Relaxed structures: Mg4Ir2GeSi

In Mg4Ir2GeSi, one Ge atom in 4 was replaced by Al, Ga or As. All runs used one cell of 32 atoms, in which the atoms and the lattice relaxed.

Mg4Ir2GeSi (P-6m2), relaxed in PBEsol (VASP):
{"group": "P-6m2", "cell": {"a": 4.218, "c": 8.735}, "sites": [["Ge", "1c", "1/3", "2/3", 0], ["Ir", "1b", 0, 0, 0.5], ["Ir", "1e", "2/3", "1/3", 0], ["Mg", "2g", 0, 0, 0.1693], ["Mg", "2i", "2/3", "1/3", 0.3333], ["Si", "1d", "1/3", "2/3", 0.5]]}

Mg4Ir2GeSi (P-6m2), relaxed in optPBE-vdW (VASP):
{"group": "P-6m2", "cell": {"a": 4.267, "c": 8.788}, "sites": [["Ge", "1c", "1/3", "2/3", 0], ["Ir", "1b", 0, 0, 0.5], ["Ir", "1e", "2/3", "1/3", 0], ["Mg", "2g", 0, 0, 0.1697], ["Mg", "2i", "2/3", "1/3", 0.333], ["Si", "1d", "1/3", "2/3", 0.5]]}

Mg4Ir2GeSi (P-6m2), relaxed in r2SCAN+SOC (our DFT code):
{"group": "P-6m2", "cell": {"a": 4.22, "c": 8.78}, "sites": [["Ge", "1c", "1/3", "2/3", 0], ["Ir", "1b", 0, 0, 0.5], ["Ir", "1e", "2/3", "1/3", 0], ["Mg", "2g", 0, 0, 0.1686], ["Mg", "2i", "2/3", "1/3", 0.3347], ["Si", "1d", "1/3", "2/3", 0.5]]}

Mg4Ir2GeSi (P-6m2), relaxed in HSE06 (our DFT code):
{"group": "P-6m2", "cell": {"a": 4.209, "c": 8.791}, "sites": [["Ge", "1c", "1/3", "2/3", 0], ["Ir", "1b", 0, 0, 0.5], ["Ir", "1e", "2/3", "1/3", 0], ["Mg", "2g", 0, 0, 0.1692], ["Mg", "2i", "2/3", "1/3", 0.3338], ["Si", "1d", "1/3", "2/3", 0.5]]}

Mg4Ir2GeSi (P-6m2), relaxed in HSEsol (our DFT code):
{"group": "P-6m2", "cell": {"a": 4.187, "c": 8.732}, "sites": [["Ge", "1c", "1/3", "2/3", 0], ["Ir", "1b", 0, 0, 0.5], ["Ir", "1e", "2/3", "1/3", 0], ["Mg", "2g", 0, 0, 0.1691], ["Mg", "2i", "2/3", "1/3", 0.3337], ["Si", "1d", "1/3", "2/3", 0.5]]}

Al substituting for Ge in Mg4Ir2GeSi (P-6m2), 1 in 4, relaxed in r2SCAN (our DFT code):
{"group": "P-6m2", "cell": {"a": 8.439, "c": 8.804}, "sites": [["Al", "1a", 0, 0, 0], ["Ge", "3j", 0.5009, 0.0017, 0], ["Ir", "1d", "1/3", "2/3", 0.5], ["Ir", "1e", "2/3", "1/3", 0], ["Ir", "3j", 0.1683, 0.3367, 0], ["Ir", "3k", 0.3338, 0.1669, 0.5], ["Mg", "2h", "1/3", "2/3", 0.1706], ["Mg", "2i", "2/3", "1/3", 0.3341], ["Mg", "6n", 0.1656, 0.3312, 0.3332], ["Mg", "6n", 0.3338, 0.1669, 0.1667], ["Si", "1b", 0, 0, 0.5], ["Si", "3k", 0.0005, 0.5003, 0.5]]}

Al substituting for Ge in Mg4Ir2GeSi (P-6m2), 1 in 4, relaxed in PBEsol (VASP):
{"group": "P-6m2", "cell": {"a": 8.439, "c": 8.738}, "sites": [["Al", "1a", 0, 0, 0], ["Ge", "3j", 0.5009, 0.0018, 0], ["Ir", "1d", "1/3", "2/3", 0.5], ["Ir", "1e", "2/3", "1/3", 0], ["Ir", "3j", 0.1684, 0.3368, 0], ["Ir", "3k", 0.3338, 0.1669, 0.5], ["Mg", "2h", "1/3", "2/3", 0.1713], ["Mg", "2i", "2/3", "1/3", 0.3327], ["Mg", "6n", 0.1658, 0.3315, 0.3321], ["Mg", "6n", 0.3335, 0.1667, 0.1679], ["Si", "1b", 0, 0, 0.5], ["Si", "3k", 0.0005, 0.5003, 0.5]]}

Al substituting for Ge in Mg4Ir2GeSi (P-6m2), 1 in 4, relaxed in optPBE-vdW (VASP):
{"group": "P-6m2", "cell": {"a": 8.534, "c": 8.794}, "sites": [["Al", "1a", 0, 0, 0], ["Ge", "3j", 0.5008, 0.0016, 0], ["Ir", "1d", "1/3", "2/3", 0.5], ["Ir", "1e", "2/3", "1/3", 0], ["Ir", "3j", 0.1678, 0.3355, 0], ["Ir", "3k", 0.3338, 0.1669, 0.5], ["Mg", "2h", "1/3", "2/3", 0.1717], ["Mg", "2i", "2/3", "1/3", 0.3323], ["Mg", "6n", 0.1657, 0.3314, 0.3318], ["Mg", "6n", 0.3334, 0.1667, 0.1681], ["Si", "1b", 0, 0, 0.5], ["Si", "3k", 0.0005, 0.5003, 0.5]]}

Al substituting for Ge in Mg4Ir2GeSi (P-6m2), 1 in 4, relaxed in r2SCAN+SOC (our DFT code):
{"group": "P-6m2", "cell": {"a": 8.44, "c": 8.789}, "sites": [["Al", "1a", 0, 0, 0], ["Ge", "3j", 0.5008, 0.0017, 0], ["Ir", "1d", "1/3", "2/3", 0.5], ["Ir", "1e", "2/3", "1/3", 0], ["Ir", "3j", 0.1683, 0.3367, 0], ["Ir", "3k", 0.3337, 0.1669, 0.5], ["Mg", "2h", "1/3", "2/3", 0.1712], ["Mg", "2i", "2/3", "1/3", 0.3344], ["Mg", "6n", 0.1656, 0.3313, 0.3336], ["Mg", "6n", 0.3339, 0.1669, 0.1674], ["Si", "1b", 0, 0, 0.5], ["Si", "3k", 0.0005, 0.5003, 0.5]]}

Al substituting for Ge in Mg4Ir2GeSi (P-6m2), 1 in 4, relaxed in HSE06 (our DFT code):
{"group": "P-6m2", "cell": {"a": 8.419, "c": 8.806}, "sites": [["Al", "1a", 0, 0, 0], ["Ge", "3j", 0.501, 0.002, 0], ["Ir", "1d", "1/3", "2/3", 0.5], ["Ir", "1e", "2/3", "1/3", 0], ["Ir", "3j", 0.1686, 0.3372, 0], ["Ir", "3k", 0.3337, 0.1669, 0.5], ["Mg", "2h", "1/3", "2/3", 0.1713], ["Mg", "2i", "2/3", "1/3", 0.333], ["Mg", "6n", 0.1657, 0.3315, 0.3325], ["Mg", "6n", 0.3334, 0.1667, 0.1675], ["Si", "1b", 0, 0, 0.5], ["Si", "3k", 0.0005, 0.5002, 0.5]]}

Ga substituting for Ge in Mg4Ir2GeSi (P-6m2), 1 in 4, relaxed in r2SCAN (our DFT code):
{"group": "P-6m2", "cell": {"a": 8.441, "c": 8.802}, "sites": [["Ga", "1a", 0, 0, 0], ["Ge", "3j", 0.5009, 0.0018, 0], ["Ir", "1d", "1/3", "2/3", 0.5], ["Ir", "1e", "2/3", "1/3", 0], ["Ir", "3j", 0.1692, 0.3384, 0], ["Ir", "3k", 0.3335, 0.1668, 0.5], ["Mg", "2h", "1/3", "2/3", 0.1692], ["Mg", "2i", "2/3", "1/3", 0.3332], ["Mg", "6n", 0.1665, 0.3329, 0.3337], ["Mg", "6n", 0.3314, 0.1657, 0.167], ["Si", "1b", 0, 0, 0.5], ["Si", "3k", 0.0001, 0.5, 0.5]]}

Ga substituting for Ge in Mg4Ir2GeSi (P-6m2), 1 in 4, relaxed in PBEsol (VASP):
{"group": "P-6m2", "cell": {"a": 8.44, "c": 8.737}, "sites": [["Ga", "1a", 0, 0, 0], ["Ge", "3j", 0.5009, 0.0017, 0], ["Ir", "1d", "1/3", "2/3", 0.5], ["Ir", "1e", "2/3", "1/3", 0], ["Ir", "3j", 0.1691, 0.3382, 0], ["Ir", "3k", 0.3335, 0.1668, 0.5], ["Mg", "2h", "1/3", "2/3", 0.1701], ["Mg", "2i", "2/3", "1/3", 0.3318], ["Mg", "6n", 0.1665, 0.3331, 0.3326], ["Mg", "6n", 0.3312, 0.1656, 0.168], ["Si", "1b", 0, 0, 0.5], ["Si", "3k", 0.0001, 0.5, 0.5]]}

Ga substituting for Ge in Mg4Ir2GeSi (P-6m2), 1 in 4, relaxed in optPBE-vdW (VASP):
{"group": "P-6m2", "cell": {"a": 8.539, "c": 8.791}, "sites": [["Ga", "1a", 0, 0, 0], ["Ge", "3j", 0.5009, 0.0019, 0], ["Ir", "1d", "1/3", "2/3", 0.5], ["Ir", "1e", "2/3", "1/3", 0], ["Ir", "3j", 0.1691, 0.3381, 0], ["Ir", "3k", 0.3336, 0.1668, 0.5], ["Mg", "2h", "1/3", "2/3", 0.1704], ["Mg", "2i", "2/3", "1/3", 0.3316], ["Mg", "6n", 0.1665, 0.333, 0.3322], ["Mg", "6n", 0.3313, 0.1656, 0.1684], ["Si", "1b", 0, 0, 0.5], ["Si", "3k", 0.0001, 0.5001, 0.5]]}

Ga substituting for Ge in Mg4Ir2GeSi (P-6m2), 1 in 4, relaxed in r2SCAN+SOC (our DFT code):
{"group": "P-6m2", "cell": {"a": 8.442, "c": 8.788}, "sites": [["Ga", "1a", 0, 0, 0], ["Ge", "3j", 0.5008, 0.0016, 0], ["Ir", "1d", "1/3", "2/3", 0.5], ["Ir", "1e", "2/3", "1/3", 0], ["Ir", "3j", 0.1691, 0.3382, 0], ["Ir", "3k", 0.3335, 0.1668, 0.5], ["Mg", "2h", "1/3", "2/3", 0.1699], ["Mg", "2i", "2/3", "1/3", 0.3337], ["Mg", "6n", 0.1665, 0.3329, 0.3342], ["Mg", "6n", 0.3315, 0.1658, 0.1677], ["Si", "1b", 0, 0, 0.5], ["Si", "3k", 0.0001, 0.5, 0.5]]}

Ga substituting for Ge in Mg4Ir2GeSi (P-6m2), 1 in 4, relaxed in HSE06 (our DFT code):
{"group": "P-6m2", "cell": {"a": 8.423, "c": 8.802}, "sites": [["Ga", "1a", 0, 0, 0], ["Ge", "3j", 0.501, 0.002, 0], ["Ir", "1d", "1/3", "2/3", 0.5], ["Ir", "1e", "2/3", "1/3", 0], ["Ir", "3j", 0.1696, 0.3391, 0], ["Ir", "3k", 0.3335, 0.1668, 0.5], ["Mg", "2h", "1/3", "2/3", 0.17], ["Mg", "2i", "2/3", "1/3", 0.3324], ["Mg", "6n", 0.1665, 0.333, 0.3329], ["Mg", "6n", 0.3315, 0.1658, 0.1677], ["Si", "1b", 0, 0, 0.5], ["Si", "3k", 0.0001, 0.5001, 0.5]]}

As substituting for Ge in Mg4Ir2GeSi (P-6m2), 1 in 4, relaxed in r2SCAN (our DFT code):
{"group": "P-6m2", "cell": {"a": 8.453, "c": 8.753}, "sites": [["As", "1a", 0, 0, 0], ["Ge", "3j", 0.0006, 0.5003, 0], ["Ir", "1d", "1/3", "2/3", 0.5], ["Ir", "1e", "2/3", "1/3", 0], ["Ir", "3j", 0.1656, 0.3312, 0], ["Ir", "3k", 0.3332, 0.1666, 0.5], ["Mg", "2h", "1/3", "2/3", 0.1669], ["Mg", "2i", "2/3", "1/3", 0.3356], ["Mg", "6n", 0.1673, 0.3346, 0.3355], ["Mg", "6n", 0.3346, 0.1673, 0.1695], ["Si", "1b", 0, 0, 0.5], ["Si", "3k", 0.0001, 0.5001, 0.5]]}

As substituting for Ge in Mg4Ir2GeSi (P-6m2), 1 in 4, relaxed in PBEsol (VASP):
{"group": "P-6m2", "cell": {"a": 8.45, "c": 8.696}, "sites": [["As", "1a", 0, 0, 0], ["Ge", "3j", 0.0006, 0.5003, 0], ["Ir", "1d", "1/3", "2/3", 0.5], ["Ir", "1e", "2/3", "1/3", 0], ["Ir", "3j", 0.1656, 0.3313, 0], ["Ir", "3k", 0.3332, 0.1666, 0.5], ["Mg", "2h", "1/3", "2/3", 0.1681], ["Mg", "2i", "2/3", "1/3", 0.3343], ["Mg", "6n", 0.1672, 0.3344, 0.3341], ["Mg", "6n", 0.3348, 0.1674, 0.1705], ["Si", "1b", 0, 0, 0.5], ["Si", "3k", 0.0001, 0.5001, 0.5]]}

As substituting for Ge in Mg4Ir2GeSi (P-6m2), 1 in 4, relaxed in optPBE-vdW (VASP):
{"group": "P-6m2", "cell": {"a": 8.551, "c": 8.753}, "sites": [["As", "1a", 0, 0, 0], ["Ge", "3j", 0.0004, 0.5002, 0], ["Ir", "1d", "1/3", "2/3", 0.5], ["Ir", "1e", "2/3", "1/3", 0], ["Ir", "3j", 0.1662, 0.3323, 0], ["Ir", "3k", 0.3331, 0.1666, 0.5], ["Mg", "2h", "1/3", "2/3", 0.1686], ["Mg", "2i", "2/3", "1/3", 0.334], ["Mg", "6n", 0.1672, 0.3345, 0.3338], ["Mg", "6n", 0.3348, 0.1674, 0.171], ["Si", "1b", 0, 0, 0.5], ["Si", "3k", 0.0002, 0.5001, 0.5]]}

As substituting for Ge in Mg4Ir2GeSi (P-6m2), 1 in 4, relaxed in r2SCAN+SOC (our DFT code):
{"group": "P-6m2", "cell": {"a": 8.449, "c": 8.75}, "sites": [["As", "1a", 0, 0, 0], ["Ge", "3j", 0.0008, 0.5004, 0], ["Ir", "1d", "1/3", "2/3", 0.5], ["Ir", "1e", "2/3", "1/3", 0], ["Ir", "3j", 0.1655, 0.3311, 0], ["Ir", "3k", 0.3331, 0.1666, 0.5], ["Mg", "2h", "1/3", "2/3", 0.1669], ["Mg", "2i", "2/3", "1/3", 0.3356], ["Mg", "6n", 0.1673, 0.3346, 0.3354], ["Mg", "6n", 0.3346, 0.1673, 0.1696], ["Si", "1b", 0, 0, 0.5], ["Si", "3k", 0.0001, 0.5, 0.5]]}

As substituting for Ge in Mg4Ir2GeSi (P-6m2), 1 in 4, relaxed in HSE06 (our DFT code):
{"group": "P-6m2", "cell": {"a": 8.431, "c": 8.747}, "sites": [["As", "1a", 0, 0, 0], ["Ge", "3j", 0.0011, 0.5005, 0], ["Ir", "1d", "1/3", "2/3", 0.5], ["Ir", "1e", "2/3", "1/3", 0], ["Ir", "3j", 0.1652, 0.3303, 0], ["Ir", "3k", 0.3332, 0.1666, 0.5], ["Mg", "2h", "1/3", "2/3", 0.1674], ["Mg", "2i", "2/3", "1/3", 0.3347], ["Mg", "6n", 0.1673, 0.3346, 0.3346], ["Mg", "6n", 0.3343, 0.1672, 0.1702], ["Si", "1b", 0, 0, 0.5], ["Si", "3k", 0.0002, 0.5001, 0.5]]}

As substituting for Ge in Mg4Ir2GeSi (P-6m2), 1 in 4, relaxed in HSEsol (our DFT code):
{"group": "P-6m2", "cell": {"a": 8.387, "c": 8.688}, "sites": [["As", "1a", 0, 0, 0], ["Ge", "3j", 0.0011, 0.5005, 0], ["Ir", "1d", "1/3", "2/3", 0.5], ["Ir", "1e", "2/3", "1/3", 0], ["Ir", "3j", 0.1652, 0.3304, 0], ["Ir", "3k", 0.3332, 0.1666, 0.5], ["Mg", "2h", "1/3", "2/3", 0.1673], ["Mg", "2i", "2/3", "1/3", 0.3346], ["Mg", "6n", 0.1673, 0.3346, 0.3345], ["Mg", "6n", 0.3344, 0.1672, 0.1701], ["Si", "1b", 0, 0, 0.5], ["Si", "3k", 0.0002, 0.5001, 0.5]]}
